Relaxed structures: In3AlN4

In In3AlN4, one N atom in 16 (next to 1 Al and 3 In) was replaced by C or O. All runs used one cell of 32 atoms, in which the atoms and the lattice relaxed.

C substituting for N (next to 1 Al and 3 In) in In3AlN4 (Pm), 1 in 16, spin-polarized, relaxed in r2SCAN (VASP):
32
Lattice="-5.6007 0 5.9271 5.6121 0 5.9373 -5.6064 6.8747 -0.0051" pbc="T T T"
N -3.429 3.45 0.947
In 0.003 0.009 1
In -2.82 1.719 2.01
In -2.782 5.155 2.033
N -6.223 5.153 2.148
N -0.658 1.719 2.153
Al -5.588 5.152 3.944
N -3.69 1.719 3.969
Al -0.071 1.719 3.962
C 1.896 1.719 4.008
N -3.699 5.127 3.968
N -6.152 3.444 4.777
N -0.62 3.455 4.778
In -2.758 6.845 4.849
N -6.227 6.857 4.773
In -2.814 0.004 4.901
In -2.814 3.433 4.901
N -3.439 0.015 6.936
In -5.598 3.428 6.927
N -3.439 3.422 6.936
In 0.026 3.454 6.895
In -5.58 6.858 6.89
N -3.424 6.862 6.879
In -2.702 1.719 7.963
In -2.776 5.157 7.965
N -0.553 1.719 8.067
N -6.218 5.159 8.08
Al 0.035 1.719 9.882
Al -5.583 5.16 9.876
N -3.694 5.185 9.9
N -6.146 6.868 10.709
In -2.752 3.467 10.781

C substituting for N (next to 1 Al and 3 In) in In3AlN4 (Pm), 1 in 16, spin-polarized, relaxed in PBEsol (VASP):
32
Lattice="-5.5834 0 5.9373 5.6097 0 5.9617 -5.5966 6.8185 -0.0122" pbc="T T T"
In 0.01 0.008 0.995
N -3.434 3.437 0.97
In -2.815 1.705 2.015
In -2.769 5.131 2.044
N -0.668 1.705 2.144
N -6.209 5.11 2.145
Al -5.577 5.119 3.949
N -3.677 1.705 3.97
Al -0.044 1.705 3.955
C 1.917 1.705 3.994
N -3.675 5.126 3.979
N -6.133 3.419 4.79
N -0.611 3.424 4.793
N -6.208 6.804 4.781
In 2.86 0.01 4.919
In -2.793 3.413 4.901
In -8.389 6.815 4.889
N -3.422 0.006 6.917
In -5.573 3.401 6.932
N -3.422 3.404 6.917
In 0.026 3.418 6.909
In -5.571 6.81 6.897
N -3.42 6.791 6.919
In -2.734 1.705 7.999
In -2.756 5.097 7.994
N -0.565 1.705 8.082
N -6.196 5.117 8.094
Al 0.036 1.705 9.902
Al -5.564 5.109 9.898
N -3.662 5.102 9.928
N -6.12 6.809 10.739
In -2.723 3.399 10.856

O substituting for N (next to 1 Al and 3 In) in In3AlN4 (Pm), 1 in 16, relaxed in r2SCAN (VASP):
32
Lattice="-5.5715 0 5.9647 5.602 0 5.993 -5.5867 6.8351 -0.0142" pbc="T T T"
In 0.008 0 0.989
N -3.427 3.402 0.955
In -2.764 1.709 2.049
In -2.77 5.114 2.043
N -0.592 1.709 2.183
N -6.195 5.13 2.161
N -3.674 1.709 3.991
Al -0.03 1.709 3.984
O 1.833 1.709 4.009
Al -5.565 5.137 3.954
N -3.677 5.139 3.99
N -0.558 0.009 4.811
N -6.147 3.415 4.792
N -0.558 3.409 4.811
In -2.778 0.001 4.925
In -2.778 3.416 4.925
In -2.743 6.793 4.94
N 2.175 0.016 6.948
N -8.996 6.832 6.948
In -5.564 3.417 6.954
N -3.409 3.421 6.962
In 0.02 3.421 6.97
In -5.567 6.832 6.955
In -2.737 1.709 7.982
In -2.755 5.139 8.022
N -6.179 5.123 8.14
N -0.599 1.709 8.165
Al -5.55 5.116 9.933
Al 0.042 1.709 9.955
N -3.662 5.114 9.969
N -0.545 0.003 10.785
In -2.728 3.459 10.919

O substituting for N (next to 1 Al and 3 In) in In3AlN4 (Pm), 1 in 16, relaxed in PBEsol (VASP):
32
Lattice="-5.5634 0 5.945 5.595 0 5.9743 -5.5792 6.8257 -0.0146" pbc="T T T"
In 0.008 0 0.985
N -3.426 3.397 0.953
In -2.76 1.706 2.039
In -2.766 5.106 2.033
N -6.189 5.123 2.147
N -0.594 1.706 2.168
Al -5.56 5.129 3.945
N -3.662 1.706 3.98
Al -0.032 1.706 3.974
O 1.841 1.706 3.998
N -3.666 5.131 3.978
N -0.559 0.008 4.801
N -6.14 3.41 4.78
N -0.559 3.405 4.801
In -2.769 0.001 4.909
In -2.769 3.411 4.909
In -2.735 6.783 4.925
N 2.169 0.016 6.927
In -5.556 3.413 6.93
N -3.408 3.417 6.939
In 0.02 3.417 6.947
N -8.987 6.822 6.925
In -5.559 6.822 6.932
In -2.731 1.706 7.952
In -2.75 5.132 7.993
N -0.599 1.706 8.132
N -6.174 5.116 8.106
Al 0.042 1.706 9.927
Al -5.544 5.11 9.904
N -3.65 5.108 9.938
N -0.545 0.003 10.754
In -2.719 3.455 10.884
